Relaxed structures: CuCo2S4

In CuCo2S4, one Cu atom in 4 was replaced by Ga, Ag or Bi. All runs used one cell of 28 atoms, in which the atoms and the lattice relaxed.

CuCo2S4 (I41/amd), relaxed in PBEsol:
{"group": "I4_1/amd", "origin": 2, "cell": {"a": 6.597, "c": 9.325}, "sites": [["Co", "8d", 0, 0, 0.5], ["Cu", "4a", 0, 0.25, 0.875], ["S", "16h", 0, 0.0253, 0.2625]]}

Ga substituting for Cu in CuCo2S4 (I41/amd), 1 in 4, relaxed in PBEsol:
{"group": "P-4m2", "cell": {"a": 6.636, "c": 9.381}, "sites": [["Co", "4j", 0, 0.2456, 0.3745], ["Co", "4k", 0.2503, 0.5, 0.1216], ["Cu", "1a", 0, 0, 0], ["Cu", "2g", 0, 0.5, 0.7498], ["Ga", "1c", 0.5, 0.5, 0.5], ["S", "4j", 0, 0.2223, 0.6123], ["S", "4j", 0, 0.2751, 0.1361], ["S", "4k", 0.2185, 0.5, 0.358], ["S", "4k", 0.2754, 0.5, 0.8884]]}

Ag substituting for Cu in CuCo2S4 (I41/amd), 1 in 4, relaxed in PBEsol:
{"group": "P-4m2", "cell": {"a": 6.64, "c": 9.409}, "sites": [["Ag", "1c", 0.5, 0.5, 0.5], ["Co", "4j", 0, 0.2469, 0.3718], ["Co", "4k", 0.2478, 0.5, 0.1213], ["Cu", "1a", 0, 0, 0], ["Cu", "2g", 0, 0.5, 0.7486], ["S", "4j", 0, 0.2258, 0.61], ["S", "4j", 0, 0.2739, 0.1349], ["S", "4k", 0.2119, 0.5, 0.3528], ["S", "4k", 0.2765, 0.5, 0.886]]}

Bi substituting for Cu in CuCo2S4 (I41/amd), 1 in 4, relaxed in PBEsol:
{"group": "P-4m2", "cell": {"a": 6.721, "c": 9.551}, "sites": [["Bi", "1c", 0.5, 0.5, 0.5], ["Co", "4j", 0, 0.2435, 0.3702], ["Co", "4k", 0.2482, 0.5, 0.1168], ["Cu", "1a", 0, 0, 0], ["Cu", "2g", 0, 0.5, 0.7471], ["S", "4j", 0, 0.2248, 0.6084], ["S", "4j", 0, 0.2731, 0.1312], ["S", "4k", 0.1959, 0.5, 0.3397], ["S", "4k", 0.2776, 0.5, 0.8862]]}
